Monoclinic ZnSnF6 from first principles

The starting structure is that of SbF3 (Ama2), with Sb replaced by equal parts of Zn and Sn in one ordered arrangement.

Method
Structure relaxed by PBE+D3(BJ) in our DFT code. Also run on that structure: the hybrid HSE06@PBE (GPAW). Relaxed separately: the machine-learned potential SevenNet-0+D3(BJ).

Computing times, on virtual CPUs of a shared Intel Xeon (Granite Rapids) server
Method | k-points | One run
PBE+D3(BJ) (our DFT code) | 7×5×6 | 90 s on 1 CPU
r2SCAN+D3(BJ)-ATM (our DFT code) | 7×5×6 | 58 s on 1 CPU
HSE06@PBE (GPAW) | 4×3×4 | not given
SevenNet-0+D3(BJ) | n/a | under 1 s on 1 CPU
One run is the wall time to compute the 8-atom cell from scratch, at fixed geometry with those k-points, plus any analysis of its bands, orbitals and charges, which differs between methods.

Properties
Property | Method and value
Band gap (eV) | PBE+D3(BJ) gives 1.84, HSE06@PBE gives 4.03
Formation energy (eV/atom) | PBE+D3(BJ) gives −2.272, SevenNet-0+D3(BJ) gives −2.257
Volume per atom (Å³) | PBE+D3(BJ) gives 13.31, SevenNet-0+D3(BJ) gives 13.11
Bulk modulus (GPa) | PBE+D3(BJ) gives 54
Harmonic-mean electron mass (m_e) | PBE+D3(BJ) gives 0.474
Shear modulus (GPa) | PBE+D3(BJ) gives 16

In PBE+D3(BJ) the gap is indirect; the valence edge is mainly F p. GLLB-SC in the program GPAW has no result, as it didn't converge within the allowed steps.

Experiment
A sample of this composition has been made, with a cell that fits R-3 (Hoppe et al., 1972).

Stability
At 0 K, PBE+D3(BJ) finds no imaginary vibration at the zone centre, though SevenNet-0+D3(BJ) finds a vibration that is very soft or unstable.

Structure
The crystal is monoclinic, Pm (No. 6), with a = 4.185 Å, b = 5.664 Å, c = 4.937 Å, β = 114.5°. Its sites are F 1a (0.694, 0, 0.719), 1b (0.735, 1/2, 0.745), 2c (0.362, 0.239, 0.034), 2c (0.046, 0.244, 0.403); Zn 1b (0.746, 1/2, 0.122); Sn 1a (0.186, 0, 0.715). Zn has 5 F at 1.85 to 2.09 Å; Sn has 6 F at 1.97 to 2.12 Å.